Relaxed structures from a DFT study of interstitial Cl in ZrO2 (P21/c)

They can include metastable forms and reference structures, such as a clean host or a free molecule. Learned potentials proposed many of the starting structures, and made any amorphous part.

A periodic cell (ClO48Zr24, charge -1), relaxed in HSE06:
73
Lattice="6.0144 -5.2253 -5.2696 6.0144 5.2253 -5.2696 3.4302 0 10.5104" pbc="T T T"
O 8.488 0.785 -7.129
Zr 10.223 -0.22 -6.78
Zr 7.318 -2.811 -6.359
Zr 7.384 2.365 -6.427
O 9.073 -1.771 -6.102
O 10.953 1.261 -5.399
O 6.198 -1.217 -5.205
O 11.361 -1.246 -5.136
O 6.276 3.936 -5.142
O 8.15 1.638 -4.599
O 7.841 -3.162 -4.363
Zr 9.787 -2.363 -4.179
Zr 9.782 2.803 -4.196
Zr 6.921 0.227 -3.797
Zr 12.081 0.207 -3.754
O 8.701 -0.802 -3.481
O 8.26 3.657 -2.91
O 5.391 1.347 -2.843
O 10.54 1.366 -2.791
O 5.33 -3.877 -2.742
O 5.849 -1.339 -2.568
O 10.969 -1.31 -2.515
O 5.713 3.925 -2.507
O 7.735 -4.337 -1.925
O 2.537 0.921 -1.869
O 7.721 0.913 -1.891
O 12.84 0.906 -1.843
Zr 4.293 -0.194 -1.586
Zr 9.409 -0.205 -1.558
Zr 14.549 -0.224 -1.531
Zr 6.651 2.487 -1.194
Zr 6.486 -2.825 -1.129
O 3.187 -1.948 -1.029
O 8.227 -1.737 -0.855
O 8.11 3.747 -0.494
O 5.134 1.349 -0.266
O 10.086 1.285 -0.17
O 5.479 -1.302 0.061
O 10.532 -1.275 0.09
O 7.286 -3.547 0.74
Cl 3.162 -0.008 0.686
O 7.359 1.696 0.746
O 12.393 1.757 0.789
Zr 8.969 -2.405 1.063
Zr 8.987 2.866 1.144
Zr 6.09 0.26 1.438
Zr 11.219 0.205 1.475
Zr 0.833 0.18 1.601
O 7.768 -0.903 1.785
O 12.919 -0.883 1.768
O 7.739 4.291 1.944
O 9.628 -3.89 2.485
O 9.659 1.338 2.477
O 4.555 1.421 2.491
O 10.091 -1.355 2.708
O 4.915 -1.305 2.711
O 10.13 3.899 2.735
O 6.839 0.906 3.374
Zr 3.364 -0.3 3.739
Zr 8.532 -0.205 3.681
Zr 5.639 -2.82 4.127
Zr 5.624 2.393 4.121
O 7.344 -1.724 4.419
O 7.346 3.502 4.461
O 9.17 -3.977 5.13
O 4.068 1.255 5.12
O 9.204 1.286 5.078
O 4.542 -1.282 5.363
O 6.385 1.731 6.021
Zr 8.114 -2.381 6.329
Zr 8.098 2.825 6.327
Zr 5.206 0.241 6.767
O 6.951 -0.832 7.02

A periodic cell (ClO48Zr24, charge +3), relaxed in DD-RSH-CAM:
73
Lattice="6.0144 -5.2253 -5.2696 6.0144 5.2253 -5.2696 3.4302 0 10.5104" pbc="T T T"
Zr 10.557 -0.184 -6.91
O 8.599 0.825 -6.943
Zr 7.283 2.491 -6.373
O 8.998 -1.605 -6.034
O 11.065 1.295 -5.436
Cl 8.612 -0.043 -5.263
O 11.397 -1.294 -5.196
O 6.26 3.915 -5.16
O 6.15 -1.322 -5.104
O 8.182 -3.522 -4.52
O 8.195 1.597 -4.488
Zr 9.947 -2.546 -4.159
Zr 12.12 0.219 -3.773
O 8.617 -0.849 -3.636
Zr 6.652 0.18 -3.638
O 5.427 -3.907 -2.789
O 10.521 1.315 -2.804
O 5.282 1.357 -2.714
O 5.917 3.85 -2.553
O 10.889 -1.375 -2.546
O 5.777 -1.339 -2.484
O 7.728 -4.344 -1.887
O 7.671 0.854 -1.908
O 12.834 0.894 -1.886
O 2.525 0.924 -1.838
Zr 14.514 -0.226 -1.568
Zr 4.179 -0.234 -1.488
Zr 9.441 -0.171 -1.53
Zr 6.583 -2.824 -1.115
Zr 6.557 2.36 -1.093
O 8.259 -1.695 -0.855
O 3.019 -1.729 -0.751
O 8.225 3.489 -0.786
O 10.087 1.244 -0.149
O 4.939 1.279 -0.109
O 5.39 -1.26 0.13
O 10.558 -1.271 0.123
O 7.318 -3.517 0.752
O 7.296 1.673 0.757
O 12.392 1.664 0.816
Zr 3.919 -2.368 1.114
Zr 8.998 -2.41 1.079
Zr 8.985 2.82 1.095
Zr 11.21 0.15 1.513
Zr 1.009 0.2 1.488
Zr 6.134 0.184 1.538
O 2.663 -0.944 1.838
O 7.755 4.289 1.835
O 7.812 -0.928 1.852
O 12.973 -0.891 1.882
O 9.651 -3.89 2.478
O 4.552 1.293 2.504
O 9.744 1.337 2.518
O 10.081 3.893 2.739
O 4.976 -1.373 2.762
O 10.121 -1.353 2.776
O 6.873 0.901 3.404
Zr 3.405 -0.251 3.745
Zr 8.526 -0.248 3.741
Zr 10.692 -2.899 4.124
Zr 5.646 2.372 4.15
Zr 5.636 -2.847 4.158
O 7.313 -1.738 4.486
O 7.329 3.523 4.484
O 9.237 -3.999 5.109
O 4.096 1.259 5.116
O 9.236 1.262 5.164
O 4.519 -1.29 5.395
O 6.404 1.704 6.027
Zr 8.075 2.84 6.333
Zr 8.047 -2.424 6.354
Zr 5.21 0.218 6.767
O 6.901 -0.911 7.129

A periodic cell (ClO48Zr24, charge +1), relaxed in DD-RSH-CAM:
73
Lattice="6.0144 -5.2253 -5.2696 6.0144 5.2253 -5.2696 3.4302 0 10.5104" pbc="T T T"
O 8.57 0.986 -7.189
Zr 10.19 -0.19 -6.745
O 8.99 -1.595 -5.954
O 10.949 1.318 -5.396
O 6.247 -1.317 -5.151
O 11.386 -1.212 -5.115
O 6.135 3.852 -5.054
O 8.228 -3.583 -4.56
O 8.206 1.593 -4.594
Zr 9.921 -2.329 -4.166
Zr 9.845 2.785 -4.103
Zr 7.007 0.189 -3.803
Zr 12.134 0.232 -3.738
O 8.628 -0.986 -3.359
O 8.413 3.933 -3.09
O 5.468 1.319 -2.84
O 10.56 1.33 -2.777
O 5.344 -3.894 -2.744
O 5.84 -1.334 -2.534
O 10.969 -1.332 -2.515
O 5.712 3.905 -2.44
O 2.758 1.28 -2.178
O 7.716 -4.292 -1.927
O 7.779 0.96 -1.926
O 12.905 0.967 -1.893
Zr 4.395 -0.077 -1.695
Zr 9.407 -0.237 -1.521
Zr 14.539 -0.234 -1.488
Zr 6.496 -2.828 -1.107
Zr 6.624 2.43 -1.136
O 8.16 -1.662 -0.753
O 2.961 -1.647 -0.716
O 8.135 3.674 -0.579
O 10.119 1.279 -0.155
O 5.051 1.375 -0.226
Cl 2.591 -0.002 0.002
O 10.509 -1.281 0.117
O 5.329 -1.248 0.09
O 7.307 -3.567 0.714
O 7.352 1.66 0.706
O 12.469 1.66 0.715
Zr 8.963 -2.39 1.076
Zr 8.976 2.863 1.142
Zr 6.089 0.235 1.45
Zr 11.221 0.235 1.483
Zr 0.775 0.075 1.688
O 7.723 -0.967 1.856
O 12.847 -0.962 1.889
O 7.746 4.27 1.956
O 4.51 1.326 2.423
O 9.698 -3.891 2.487
O 9.66 1.331 2.478
O 4.911 -1.334 2.743
O 10.068 -1.331 2.739
O 10.105 3.9 2.808
O 6.867 0.955 3.279
Zr 3.375 -0.261 3.75
Zr 8.494 -0.232 3.7
Zr 10.782 -2.786 4.066
Zr 10.708 2.328 4.128
Zr 5.637 2.362 4.091
Zr 5.65 -2.837 4.156
O 7.307 -1.659 4.518
O 7.263 3.566 4.526
O 9.288 -3.975 5.141
O 9.241 1.214 5.076
O 4.081 1.277 5.105
O 4.518 -1.28 5.396
O 6.476 1.557 5.819
Zr 8.117 -2.398 6.339
Zr 7.994 2.798 6.366
Zr 5.224 0.261 6.754
O 6.898 -0.934 7.159

A periodic cell (ClO48Zr24, net moment 1 μB), relaxed in DD-RSH-CAM:
73
Lattice="6.0144 -5.2253 -5.2696 6.0144 5.2253 -5.2696 3.4302 0 10.5104" pbc="T T T"
O 8.494 0.792 -7.141
Zr 10.216 -0.238 -6.794
Zr 7.33 -2.801 -6.355
Zr 7.396 2.372 -6.435
O 9.074 -1.75 -6.075
O 10.988 1.242 -5.413
O 6.188 -1.208 -5.189
O 11.356 -1.271 -5.121
O 6.249 3.967 -5.13
O 8.172 1.658 -4.595
O 7.864 -3.185 -4.381
Zr 9.894 2.709 -4.272
Zr 9.77 -2.35 -4.148
Zr 6.924 0.248 -3.779
Zr 12.112 0.194 -3.759
Zr 6.777 -4.976 -3.7
O 8.677 -0.806 -3.45
O 8.326 3.78 -3.009
O 5.324 -3.86 -2.756
O 5.382 1.352 -2.809
O 10.566 1.353 -2.816
O 5.837 -1.325 -2.558
O 10.954 -1.303 -2.505
O 5.742 3.918 -2.493
O 7.722 -4.342 -1.93
O 12.859 0.914 -1.876
O 7.719 0.96 -1.903
O 2.536 0.916 -1.849
Zr 4.263 -0.237 -1.579
Zr 9.398 -0.189 -1.552
Zr 14.558 -0.222 -1.55
Zr 6.527 -2.818 -1.143
O 3.218 -1.987 -1.06
Zr 6.521 2.411 -1.119
O 8.225 -1.709 -0.834
O 8.16 3.61 -0.675
O 5.054 1.294 -0.2
O 10.102 1.292 -0.186
O 5.478 -1.335 0.071
O 10.52 -1.267 0.108
O 7.296 -3.547 0.724
Cl 3.105 -0.123 0.74
O 7.315 1.686 0.756
O 12.402 1.747 0.761
Zr 8.964 -2.387 1.079
Zr 8.982 2.841 1.1
Zr 6.072 0.232 1.49
Zr 11.23 0.211 1.475
O 7.755 -0.911 1.817
O 12.929 -0.892 1.787
O 7.768 4.296 1.878
O 9.647 -3.879 2.484
O 9.669 1.343 2.458
O 4.543 1.417 2.513
O 4.9 -1.313 2.726
O 10.079 -1.344 2.725
O 10.114 3.894 2.736
O 6.838 0.918 3.376
Zr 8.533 -0.197 3.692
Zr 3.408 -0.235 3.778
Zr 5.65 -2.821 4.123
Zr 5.635 2.41 4.13
O 7.33 -1.699 4.44
O 7.345 3.522 4.457
O 9.173 -3.959 5.122
O 4.077 1.271 5.125
O 9.234 1.302 5.086
O 4.52 -1.254 5.375
O 6.394 1.732 6.014
Zr 8.094 -2.35 6.325
Zr 8.102 2.829 6.322
Zr 5.207 0.253 6.784
O 6.937 -0.831 7.039

A periodic cell (ClO48Zr24, charge -1), relaxed in DD-RSH-CAM:
73
Lattice="6.0144 -5.2253 -5.2696 6.0144 5.2253 -5.2696 3.4302 0 10.5104" pbc="T T T"
O 8.512 0.815 -7.157
Zr 10.224 -0.222 -6.777
Zr 7.325 -2.81 -6.36
Zr 7.394 2.363 -6.43
O 9.058 -1.739 -6.076
O 10.968 1.263 -5.411
O 6.178 -1.219 -5.194
O 11.34 -1.242 -5.116
O 6.255 3.943 -5.126
O 8.156 1.62 -4.608
O 7.846 -3.169 -4.388
Zr 9.781 -2.348 -4.171
Zr 9.774 2.804 -4.189
Zr 6.92 0.225 -3.799
Zr 12.082 0.217 -3.757
O 8.681 -0.825 -3.448
O 5.405 1.348 -2.861
O 8.267 3.644 -2.9
O 5.347 -3.88 -2.758
O 10.55 1.367 -2.805
O 5.83 -1.335 -2.558
O 10.953 -1.295 -2.497
O 5.713 3.926 -2.493
O 7.738 -4.333 -1.939
O 2.55 0.943 -1.887
O 7.728 0.926 -1.912
O 12.861 0.938 -1.876
Zr 4.287 -0.198 -1.584
Zr 9.403 -0.208 -1.548
Zr 14.542 -0.224 -1.53
Zr 6.657 2.473 -1.198
Zr 6.484 -2.823 -1.126
O 3.175 -1.931 -0.998
O 8.213 -1.72 -0.832
O 8.097 3.742 -0.484
O 5.154 1.338 -0.282
O 10.107 1.279 -0.184
O 5.471 -1.31 0.068
O 10.516 -1.282 0.109
O 7.3 -3.568 0.716
Cl 3.174 0.007 0.689
O 7.379 1.67 0.72
O 12.415 1.726 0.757
Zr 8.963 -2.405 1.065
Zr 8.98 2.863 1.154
Zr 6.095 0.261 1.435
Zr 11.23 0.204 1.472
Zr 0.834 0.187 1.598
O 7.754 -0.925 1.807
O 12.902 -0.919 1.802
O 7.721 4.268 1.961
O 9.647 -3.893 2.468
O 9.682 1.333 2.464
O 4.59 1.443 2.469
O 10.074 -1.352 2.723
O 4.9 -1.304 2.729
O 10.109 3.899 2.75
O 6.865 0.939 3.34
Zr 3.346 -0.317 3.741
Zr 8.526 -0.208 3.682
Zr 5.64 -2.821 4.125
Zr 5.628 2.389 4.114
O 7.32 -1.692 4.45
O 7.325 3.533 4.487
O 9.184 -3.973 5.116
O 4.084 1.253 5.101
O 9.225 1.29 5.06
O 4.515 -1.289 5.38
O 6.407 1.697 5.989
Zr 8.107 -2.376 6.33
Zr 8.095 2.828 6.323
Zr 5.208 0.244 6.762
O 6.93 -0.858 7.05

A periodic cell (ClO48Zr24, charge +2, net moment 1 μB), relaxed in HSE06:
73
Lattice="6.0144 -5.2253 -5.2696 6.0144 5.2253 -5.2696 3.4302 0 10.5104" pbc="T T T"
O 8.535 0.946 -7.131
Zr 10.182 -0.211 -6.752
O 9.021 -1.675 -5.992
O 10.93 1.296 -5.382
O 6.264 -1.3 -5.166
O 11.421 -1.229 -5.144
O 6.154 3.895 -5.093
O 8.231 -3.623 -4.481
O 8.183 1.656 -4.544
Zr 9.948 -2.336 -4.161
Zr 9.916 2.72 -4.154
Zr 6.998 0.197 -3.789
Zr 12.142 0.217 -3.737
Zr 6.682 -5.075 -3.598
O 8.658 -0.956 -3.415
O 8.418 4.049 -3.222
O 5.433 1.34 -2.813
O 10.544 1.315 -2.76
O 5.283 -3.86 -2.722
O 5.867 -1.339 -2.558
O 11.003 -1.346 -2.529
O 5.732 3.899 -2.466
O 2.683 1.127 -2.027
O 7.675 -4.32 -1.892
O 7.731 0.906 -1.882
O 12.874 0.917 -1.855
Zr 4.419 -0.11 -1.684
Zr 9.419 -0.233 -1.531
Zr 14.55 -0.224 -1.522
Zr 6.512 -2.815 -1.101
Zr 6.573 2.412 -1.122
O 8.207 -1.71 -0.801
O 8.218 3.566 -0.77
O 3.003 -1.653 -0.742
O 5.019 1.34 -0.183
O 10.089 1.283 -0.148
O 5.373 -1.261 0.07
O 10.538 -1.268 0.102
Cl 2.635 -0.037 0.11
O 7.266 -3.505 0.766
O 7.302 1.726 0.761
O 12.423 1.711 0.751
Zr 8.976 -2.387 1.079
Zr 8.997 2.841 1.101
Zr 6.089 0.225 1.475
Zr 11.214 0.234 1.486
O 7.764 -0.911 1.812
O 12.894 -0.912 1.842
O 7.809 4.33 1.848
O 9.665 -3.881 2.512
O 4.481 1.318 2.46
O 9.636 1.344 2.481
O 4.908 -1.341 2.709
O 10.098 -1.33 2.723
O 10.133 3.9 2.782
O 6.822 0.901 3.355
Zr 8.509 -0.219 3.695
Zr 3.415 -0.194 3.763
Zr 5.64 -2.83 4.149
Zr 10.753 -2.772 4.086
Zr 10.699 2.343 4.132
Zr 5.636 2.378 4.123
O 7.337 -1.699 4.462
O 7.314 3.512 4.453
O 9.218 1.238 5.102
O 4.05 1.278 5.133
O 9.268 -3.967 5.166
O 4.541 -1.261 5.373
O 6.412 1.645 5.942
Zr 8.096 -2.377 6.326
Zr 8.029 2.807 6.342
Zr 5.197 0.233 6.775
O 6.916 -0.907 7.122

A periodic cell (ClO48Zr24, charge +2, net moment 1 μB), relaxed in DD-RSH-CAM:
73
Lattice="6.0144 -5.2253 -5.2696 6.0144 5.2253 -5.2696 3.4302 0 10.5104" pbc="T T T"
O 8.55 0.959 -7.153
Zr 10.178 -0.213 -6.751
O 9.008 -1.655 -5.971
O 10.951 1.299 -5.395
O 6.249 -1.304 -5.156
O 11.4 -1.233 -5.13
O 6.141 3.895 -5.081
O 8.201 1.634 -4.561
O 8.237 -3.632 -4.503
Zr 9.931 -2.335 -4.154
Zr 9.929 2.703 -4.165
Zr 7.001 0.197 -3.788
Zr 12.151 0.213 -3.74
Zr 6.676 -5.067 -3.606
O 8.643 -0.967 -3.391
O 8.398 4.012 -3.194
O 5.439 1.334 -2.816
O 10.565 1.31 -2.778
O 5.295 -3.858 -2.733
O 5.85 -1.33 -2.545
O 10.983 -1.345 -2.518
O 5.73 3.909 -2.457
O 2.689 1.153 -2.054
O 7.689 -4.309 -1.918
O 7.745 0.93 -1.904
O 12.89 0.937 -1.881
Zr 4.403 -0.103 -1.679
Zr 9.412 -0.232 -1.531
Zr 14.546 -0.227 -1.52
Zr 6.523 -2.815 -1.108
Zr 6.573 2.407 -1.119
O 8.193 -1.686 -0.778
O 8.206 3.586 -0.764
O 2.991 -1.65 -0.711
O 5.03 1.34 -0.188
O 10.109 1.285 -0.162
O 5.364 -1.269 0.081
O 10.52 -1.268 0.114
Cl 2.639 -0.052 0.123
O 7.286 -3.535 0.735
O 7.319 1.703 0.735
O 12.438 1.693 0.728
Zr 8.968 -2.383 1.082
Zr 8.995 2.843 1.096
Zr 6.092 0.227 1.473
Zr 11.22 0.237 1.483
O 7.744 -0.935 1.838
O 12.88 -0.93 1.866
O 7.794 4.303 1.871
O 9.678 -3.88 2.501
O 4.497 1.316 2.452
O 9.654 1.345 2.467
O 4.88 -1.343 2.72
O 10.081 -1.328 2.734
O 10.118 3.899 2.795
O 6.84 0.924 3.327
Zr 8.504 -0.221 3.696
Zr 3.42 -0.185 3.78
Zr 5.646 -2.832 4.146
Zr 10.761 -2.775 4.083
Zr 10.707 2.337 4.131
Zr 5.645 2.381 4.117
O 7.318 -1.673 4.488
O 7.298 3.537 4.479
O 9.236 1.236 5.09
O 4.069 1.287 5.12
O 9.278 -3.966 5.156
O 4.525 -1.258 5.387
O 6.431 1.628 5.91
Zr 8.089 -2.37 6.328
Zr 8.024 2.809 6.346
Zr 5.209 0.246 6.778
O 6.902 -0.921 7.146

A periodic cell (ClO48Zr24, charge +2, atomic moments summing to 0.9 μB), relaxed in r2SCAN:
73
Lattice="6.0144 -5.2253 -5.2696 6.0144 5.2253 -5.2696 3.4302 0 10.5104" pbc="T T T"
O 8.733 1.147 -7.307
Zr 10.473 -0.127 -6.951
O 9.001 -1.643 -6.062
O 11.026 1.339 -5.451
Cl 8.6 -0.001 -5.271
O 11.374 -1.255 -5.206
O 6.277 3.928 -5.17
O 6.172 -1.34 -5.096
O 8.173 -3.553 -4.538
O 8.198 1.642 -4.483
Zr 9.893 -2.474 -4.133
Zr 12.096 0.222 -3.791
Zr 6.723 0.128 -3.596
O 8.463 -1.149 -3.24
O 5.44 -3.886 -2.809
O 10.48 1.321 -2.806
O 5.289 1.355 -2.716
O 10.954 -1.342 -2.561
O 5.893 3.87 -2.562
O 5.743 -1.34 -2.469
O 7.723 -4.331 -1.859
O 2.515 0.944 -1.852
O 7.674 0.891 -1.865
O 12.808 0.868 -1.875
Zr 14.517 -0.219 -1.567
Zr 4.18 -0.199 -1.484
Zr 9.428 -0.212 -1.52
Zr 6.574 -2.806 -1.118
Zr 6.507 2.398 -1.099
O 8.217 3.499 -0.81
O 3.011 -1.673 -0.74
O 8.22 -1.666 -0.748
O 4.906 1.297 -0.107
O 10.052 1.27 -0.13
O 10.576 -1.27 0.093
O 5.417 -1.229 0.116
O 12.409 1.663 0.708
O 7.28 -3.479 0.8
O 7.252 1.739 0.794
Zr 8.991 -2.382 1.111
Zr 3.934 -2.344 1.102
Zr 8.98 2.832 1.084
Zr 0.989 0.197 1.476
Zr 6.111 0.218 1.53
Zr 11.2 0.212 1.485
O 2.655 -0.945 1.843
O 7.821 -0.868 1.837
O 12.952 -0.893 1.829
O 7.777 4.337 1.792
O 9.615 -3.881 2.498
O 4.509 1.324 2.515
O 9.672 1.341 2.523
O 4.999 -1.345 2.734
O 10.105 3.9 2.718
O 10.148 -1.322 2.77
O 6.837 0.888 3.441
Zr 3.407 -0.233 3.744
Zr 8.532 -0.223 3.754
Zr 10.681 -2.882 4.131
Zr 5.623 -2.844 4.122
Zr 5.633 2.393 4.149
Zr 10.736 2.472 4.096
O 7.333 -1.746 4.432
O 7.361 3.487 4.438
O 9.197 -3.997 5.116
O 4.059 1.276 5.137
O 9.255 1.254 5.169
O 4.54 -1.277 5.365
O 6.397 1.724 6.042
Zr 8.106 2.827 6.332
Zr 8.039 -2.421 6.351
Zr 5.192 0.232 6.758
O 6.89 -0.896 7.093
